Yb4Bi2O (I4/mmm)

Yb4Bi2O was built from Eu4Bi2O (I4/mmm) by replacing Eu by Yb.

The geometry is from PBEsol (VASP, 520 eV cutoff) under symmetry constraints. Single-point runs followed with the hybrid HSE06 (VASP). Values from the machine-learned potential SevenNet-l3i5 follow a separate relaxation.

Computing times, on virtual CPUs of a shared AMD EPYC server
Method | k-points | One run
PBEsol (VASP) | 6×6×6 | 27 s on 6 CPUs
r2SCAN (VASP) | 6×6×6 | 3.8 min on 1 CPU
TASK (VASP) | 6×6×6 | 2.9 min on 1 CPU
HSE06 (VASP) | 3×3×3 | 3.2 min on 6 CPUs
SevenNet-l3i5 | n/a | under 1 s on 1 CPU
One run is the wall time to compute the 7-atom cell from scratch, at fixed geometry with those k-points, plus any analysis of its bands, orbitals and charges, which differs between methods.

A machine-learned potential finds that this structure, once disturbed, distorts and gains at least 30 meV per atom. Spin-orbit coupling is left out of the properties listed below, though the crystal holds Bi. PBEsol: The 4f electrons are frozen in the core as in Yb2+, so there are no 4f levels or moments; without U the 4f levels lie too near the Fermi level. HSE06: The 4f electrons are frozen in the core as in Yb2+, so there are no 4f levels or moments; an open 4f shell can settle in one of several states. PBEsol (VASP): With the Yb_2 pseudopotential, volumes can be far from those in all-electron runs with the same functional: YbO's is 5% smaller and YbF2's over 10% smaller, while YbS's is 4% larger.

Band gap (eV): PBEsol gives 0.33, HSE06 gives 0.97
Formation energy (eV/atom): PBEsol gives −1.753, SevenNet-l3i5 gives −1.573
Volume per atom (Å³): PBEsol gives 24.20, SevenNet-l3i5 gives 25.61
Bulk modulus (GPa): SevenNet-l3i5 gives 53
Harmonic-mean electron mass (m_e): PBEsol gives 0.113
Harmonic-mean hole mass (m_e): PBEsol gives 0.12

In PBEsol the gap is indirect; the valence edge is mainly Bi p and Yb p; the conduction edge is mainly Yb d. TASK in the program VASP disagrees on the band gap, giving 1.48 eV.

At 0 K, SevenNet-l3i5 finds no imaginary vibration in a supercell of 56 atoms.

data_Yb4Bi2O
_symmetry_space_group_name_H-M 'I4/mmm'
_symmetry_Int_Tables_number 139
_cell_length_a 4.611
_cell_length_b 4.611
_cell_length_c 15.934
_cell_angle_alpha 90
_cell_angle_beta 90
_cell_angle_gamma 90
loop_
_atom_site_label
_atom_site_fract_x
_atom_site_fract_y
_atom_site_fract_z
O1 0 0 0
Yb1 0 0.5 0
Yb2 0 0 0.159
Bi1 0 0 0.3587